Relaxed structures: CeAlSi

Films of CeAlSi with (110) faces were cut to different thicknesses. Each has the bulk's composition, and bare surfaces. Indices refer to the conventional cell of the ordered crystal (I41md). The in-plane lattice was held at the bulk's, and all atoms relaxed.

CeAlSi (I41md), spin-polarized, relaxed in PBEsol (VASP):
{"group": "I4_1md", "cell": {"a": 4.147, "c": 14.528}, "sites": [["Al", "4a", 0, 0, 0.6654], ["Ce", "4a", 0, 0, 0.0819], ["Si", "4a", 0, 0, 0.4996]]}

The (110) surface of CeAlSi (I41md), 4.4 Å film, spin-polarized, relaxed in PBEsol (VASP):
9
Lattice="7.8337 0 0 -2.1957 5.4388 0 0 0 15.9326" pbc="T T F"
Ce 5.788 2.156 6.478
Si 7.778 0.033 6.605
Al 3.516 4.143 6.718
Si 4.027 0.044 7.966
Ce 1.563 2.212 7.966
Al -0.473 4.553 7.966
Al 4.309 2.178 9.215
Si 6.719 2.657 9.328
Ce 4.565 5.186 9.454
